Tetragonal FeCu2PtNi4 from first principles

This crystal was modelled from FeCo2PtNi4 (P4mm; itself made from Ni3Fe by substitution) by replacing Co by Cu.

VASP relaxed the cell in PBE, with PBE PAW potentials (Fe, Ni, Cu, Pt), a 500 eV cutoff, Gaussian smearing of 0.1 eV. That geometry also served for r2SCAN (VASP). A copy was also relaxed with the machine-learned potential MACE-MPA-0.

Computing times, on virtual CPUs of a shared server
Method | k-points | Work | Runs | Total CPU time
PBE (VASP) | 11×11×5 | 5 cells of 8 atoms, relaxed | 39 | 6.4 h
r2SCAN (VASP) | 11×11×5 | 5 cells of 8 atoms, fixed geometry | 5 | 4.9 h
MACE-MPA-0 | n/a | 5 cells of 8 atoms, relaxed, some with phonons and elastic constants | 207 | 3.2 min
This crystal was computed as one of a series. A total includes any relaxation, mostly from another method's geometry, and further runs for band edges, spin states, other properties or references, whose cells and meshes can differ.

The density of states is a broadened average over interpolated bands, and can be 20% or more from the value at the Fermi level itself. The spins were started parallel, and another order may lie lower.

{"space_group": "P4mm (No. 99)", "abc_angstrom": [3.624, 3.624, 7.276], "angles": [90, 90, 90], "sites": [["Fe", "1a", 0, 0, 0.5109], ["Cu", "2c", 0, 0.5, 0.2579], ["Ni", "1b", 0.5, 0.5, 0.9915], ["Ni", "2c", 0, 0.5, 0.7393], ["Ni", "1b", 0.5, 0.5, 0.5065], ["Pt", "1a", 0, 0, 0.9968]]}

Property | PBE | MACE-MPA-0 | r2SCAN
Formation energy (eV/atom) | −0.040 | −0.036 | n/a
Spin moment per atom (μB) | 0.64 | n/a | 0.72
Volume per atom (Å³) | 11.94 | 12.02 | n/a
Bulk modulus (GPa) | n/a | 189 | n/a
Density of states at E_F (states/eV per atom) | 0.86 | n/a | 0.84

It has no band gap in PBE, and the states at the Fermi level are mainly Ni d.

At 0 K, MACE-MPA-0 finds no imaginary vibration in a supercell of 32 atoms.